Relaxed structures: Ga2PAs

In Ga2PAs, every P atom was replaced by N or Sb. Each began in the structure of Ga2PAs, and the atoms and the lattice relaxed within its symmetry.

Ga2PAs (Pmn21), relaxed in PBEsol+D3(BJ) (GPAW):
{"group": "Pmn2_1", "cell": {"a": 3.915, "b": 7.833, "c": 5.535}, "sites": [["As", "2a", 0, 0.8715, 0.0006], ["Ga", "2a", 0, 0.1316, 0.2418], ["Ga", "2a", 0, 0.6187, 0.258], ["P", "2a", 0, 0.379, 0.9996]]}

Ga2NAs (Pmn21), relaxed in r2SCAN (VASP):
{"group": "Pmn2_1", "cell": {"a": 3.591, "b": 7.314, "c": 4.969}, "sites": [["As", "2a", 0, 0.8621, 0.0049], ["Ga", "2a", 0, 0.1682, 0.1978], ["Ga", "2a", 0, 0.5924, 0.2922], ["N", "2a", 0, 0.403, 0.005]]}

Ga2NAs (Pmn21), relaxed in PBEsol (VASP):
{"group": "Pmn2_1", "cell": {"a": 3.571, "b": 7.32, "c": 4.954}, "sites": [["As", "2a", 0, 0.8628, 0.0069], ["Ga", "2a", 0, 0.17, 0.1949], ["Ga", "2a", 0, 0.5917, 0.2936], ["N", "2a", 0, 0.4045, 0.0046]]}

Ga2SbAs (Pmn21), relaxed in PBEsol+D3(BJ) (GPAW):
{"group": "Pmn2_1", "cell": {"a": 4.139, "b": 8.284, "c": 5.809}, "sites": [["As", "2a", 0, 0.8842, 0], ["Ga", "2a", 0, 0.1139, 0.266], ["Ga", "2a", 0, 0.639, 0.2332], ["Sb", "2a", 0, 0.3691, 0.0007]]}

Ga2SbAs (Pmn21), relaxed in r2SCAN+rVV10 (VASP):
{"group": "Pmn2_1", "cell": {"a": 4.168, "b": 8.338, "c": 5.854}, "sites": [["As", "2a", 0, 0.8844, 0.0006], ["Ga", "2a", 0, 0.1131, 0.2665], ["Ga", "2a", 0, 0.6401, 0.2325], ["Sb", "2a", 0, 0.369, 0.0004]]}
